Relaxed structures: TiO2

Superlattices of TiO2 and ZrO2 were built with (110) interfaces. Each has n planes of Ti and then n of Zr, and n was varied. Each stands free: its atoms and lattice relaxed, so the two kinds of layer share one in-plane lattice. The two pure crystals are given unstrained, in the same structure.

ZrTiO4 (Pmmm), 1 + 1 superlattice, unstable to distortion according to a learned potential, relaxed in HSE06:
{"group": "Pmmm", "cell": {"a": 3.109, "b": 6.663, "c": 6.702}, "sites": [["O", "2m", 0, 0.3166, 0], ["O", "2n", 0, 0.2065, 0.5], ["O", "2s", 0.5, 0, 0.1958], ["O", "2t", 0.5, 0.5, 0.3069], ["Ti", "1f", 0.5, 0.5, 0], ["Ti", "1g", 0, 0.5, 0.5], ["Zr", "1a", 0, 0, 0], ["Zr", "1d", 0.5, 0, 0.5]]}

ZrTiO4 (Pmmm), 1 + 1 superlattice, unstable to distortion according to a learned potential, relaxed in PBEsol:
{"group": "Pmmm", "cell": {"a": 3.106, "b": 6.667, "c": 6.708}, "sites": [["O", "2m", 0, 0.3158, 0], ["O", "2n", 0, 0.2067, 0.5], ["O", "2s", 0.5, 0, 0.1963], ["O", "2t", 0.5, 0.5, 0.3062], ["Ti", "1f", 0.5, 0.5, 0], ["Ti", "1g", 0, 0.5, 0.5], ["Zr", "1a", 0, 0, 0], ["Zr", "1d", 0.5, 0, 0.5]]}

ZrTiO4 (Pmmm), 1 + 1 superlattice, unstable to distortion according to a learned potential, relaxed in r2SCAN:
{"group": "Pmmm", "cell": {"a": 3.121, "b": 6.684, "c": 6.724}, "sites": [["O", "2m", 0, 0.316, 0], ["O", "2n", 0, 0.2068, 0.5], ["O", "2s", 0.5, 0, 0.1962], ["O", "2t", 0.5, 0.5, 0.3062], ["Ti", "1f", 0.5, 0.5, 0], ["Ti", "1g", 0, 0.5, 0.5], ["Zr", "1a", 0, 0, 0], ["Zr", "1d", 0.5, 0, 0.5]]}

ZrTiO4 (Pmma), 2 + 2 superlattice, unstable to distortion according to a learned potential, relaxed in HSE06:
{"group": "Pmma", "cell": {"a": 6.697, "b": 3.113, "c": 13.32}, "sites": [["O", "2e", 0.25, 0, 0.0266], ["O", "2e", 0.25, 0, 0.2107], ["O", "2e", 0.25, 0, 0.5292], ["O", "2e", 0.25, 0, 0.7346], ["O", "4j", 0.0545, 0.5, 0.3699], ["O", "4j", 0.0565, 0.5, 0.8804], ["Ti", "2e", 0.25, 0, 0.8813], ["Ti", "2f", 0.25, 0.5, 0.1195], ["Zr", "2e", 0.25, 0, 0.371], ["Zr", "2f", 0.25, 0.5, 0.6326]]}

ZrTiO4 (Pmma), 2 + 2 superlattice, unstable to distortion according to a learned potential, relaxed in PBEsol:
{"group": "Pmma", "cell": {"a": 6.703, "b": 3.109, "c": 13.329}, "sites": [["O", "2e", 0.25, 0, 0.0267], ["O", "2e", 0.25, 0, 0.2115], ["O", "2e", 0.25, 0, 0.5287], ["O", "2e", 0.25, 0, 0.7346], ["O", "4j", 0.054, 0.5, 0.37], ["O", "4j", 0.0557, 0.5, 0.8805], ["Ti", "2e", 0.25, 0, 0.8813], ["Ti", "2f", 0.25, 0.5, 0.1198], ["Zr", "2e", 0.25, 0, 0.371], ["Zr", "2f", 0.25, 0.5, 0.6324]]}

ZrTiO4 (Pmma), 2 + 2 superlattice, unstable to distortion according to a learned potential, relaxed in r2SCAN:
{"group": "Pmma", "cell": {"a": 6.719, "b": 3.125, "c": 13.362}, "sites": [["O", "2e", 0.25, 0, 0.0265], ["O", "2e", 0.25, 0, 0.2113], ["O", "2e", 0.25, 0, 0.529], ["O", "2e", 0.25, 0, 0.7348], ["O", "4j", 0.0542, 0.5, 0.3699], ["O", "4j", 0.0557, 0.5, 0.8805], ["Ti", "2e", 0.25, 0, 0.8815], ["Ti", "2f", 0.25, 0.5, 0.1198], ["Zr", "2e", 0.25, 0, 0.3712], ["Zr", "2f", 0.25, 0.5, 0.6327]]}
